Computed properties of Be6NiO8 (Fm-3m)

This crystal was derived from Mg6NiO8 (Fm-3m) by replacing Mg by Be.

Structure relaxed by HSE06 in our DFT code. Relaxed separately: r2SCAN (our DFT code), the machine-learned potential MACE-MPA-0+D3(BJ) and SCAN (VASP).

Computing times, on virtual CPUs of a shared AMD EPYC server
Method | k-points | One run
HSE06 (our DFT code) | 5×5×5 | 36 s on 2 CPUs
r2SCAN (our DFT code) | 5×5×5 | 18 s on 1 CPU
SCAN (VASP) | 5×5×5 | not given
HSE12 (our DFT code) | 3×3×3 | 21 s on 1 CPU
MACE-MPA-0+D3(BJ) | n/a | under 1 s on 1 CPU
PBEsol+DMFT (w2dynamics) | 12×12×12 | not given
One run is the wall time to compute the 15-atom cell from scratch, at fixed geometry with those k-points, plus any analysis of its bands, orbitals and charges, which differs between methods. Semilocal runs correct the energies, forces and stresses of HSE12 (our DFT code) for a coarse k-mesh, and a single run's time leaves them out. DMFT's k-points and times are for primitive cells, which can have fewer atoms, and one run covers its bands and all the iterations of its loop.

A machine-learned potential finds that this structure, once disturbed, distorts and gains at least 148 meV per atom. The properties listed below are for a state with no moment on Ni.

Cubic, Fm-3m (No. 225), with a = 7.333 Å
O 8c (1/4, 1/4, 1/4), 24e (0, 0, 0.244)
Be 24d (0, 1/4, 1/4)
Ni 4a (0, 0, 0)

Be has 6 O at 1.83 Å; Ni has 6 O at 1.79 Å.

At 0 K, PBEsol in our DFT code finds it unstable, with imaginary vibration at the zone centre (down to 148i cm⁻¹).

Band gap (eV): HSE06 gives 3.58, r2SCAN gives 2.16, SCAN gives 2.24
Formation energy (eV/atom): HSE06 gives −2.008, r2SCAN gives −2.130, SCAN gives −2.227
Volume per atom (Å³): HSE06 gives 6.57, r2SCAN gives 6.64, MACE-MPA-0+D3(BJ) gives 6.72, SCAN gives 6.63
Bulk modulus (GPa): HSE06 gives 230, r2SCAN gives 226
Harmonic-mean electron mass (m_e): HSE06 gives 0.845, r2SCAN gives 0.877, SCAN gives 0.872
Harmonic-mean hole mass (m_e): r2SCAN gives 1.11, SCAN gives 0.99
Shear modulus (GPa): HSE06 gives 141, r2SCAN gives 135
Debye temperature from elasticity (K): HSE06 gives 1038, r2SCAN gives 1020

In HSE06 the gap is indirect. AK13 in the program VASP disagrees on the harmonic-mean electron mass, giving 1.119 m_e. Dynamical mean-field theory (PBEsol+DMFT in w2dynamics; U = 8.9 eV and J = 0.93 eV on Ni d; a static U of 8 eV on O p) describes the paramagnet at 600 K. Such results depend on U and J, and a gap is typically 0.6 eV off. The paramagnet is an insulator, whose states are 38% Ni d just below the gap and 50% just above. It has a gap of about 2.5 eV and no large unscreened d moment.